Relaxed structures: MoAsF

Sheets with different numbers of (0001) layers were taken from layered MoAsF, stacked as in the bulk. Indices refer to the conventional cell of the ordered crystal (R3m). Each sheet stands free in vacuum, and its atoms and in-plane lattice relaxed.

MoAsF (R3m), relaxed in LDA (VASP):
{"group": "R3m", "cell": {"a": 3.006, "c": 17.922}, "sites": [["As", "3a", 0, 0, 0.2418], ["F", "3a", 0, 0, 0.4145], ["Mo", "3a", 0, 0, 0.0097]]}

A sheet of MoAsF (R3m), 1 layer, relaxed in PBE+D3(BJ) (GPAW):
3
Lattice="3.023 0 0 -1.5115 2.618 0 0 0 16.1513" pbc="T T F"
F 0 1.745 6.481
Mo 0 0 7.823
As 0 1.745 9.667

A sheet of MoAsF (R3m), 1 layer, relaxed in LDA (VASP):
3
Lattice="2.9915 0 0 -1.4957 2.5907 0 0 0 16.1513" pbc="T T F"
F 0 1.727 6.515
Mo 0 0 7.815
As 0 1.727 9.641

A sheet of MoAsF (R3m), 2 layers, relaxed in PBE+D3(BJ) (GPAW):
6
Lattice="3.0243 0 0 -1.5122 2.6192 0 0 0 22.1682" pbc="T T F"
F 0 1.746 6.454
Mo 0 0 7.795
As 0 1.746 9.635
F 1.512 0.873 12.533
Mo 0 1.746 13.867
As 1.512 0.873 15.709

A sheet of MoAsF (R3m), 2 layers, relaxed in LDA (VASP):
6
Lattice="2.9952 0 0 -1.4976 2.5939 0 0 0 22.1682" pbc="T T F"
F 0 1.729 6.5
Mo 0 0 7.799
As 0 1.729 9.624
F 1.498 0.865 12.548
Mo 0 1.729 13.849
As 1.498 0.865 15.673
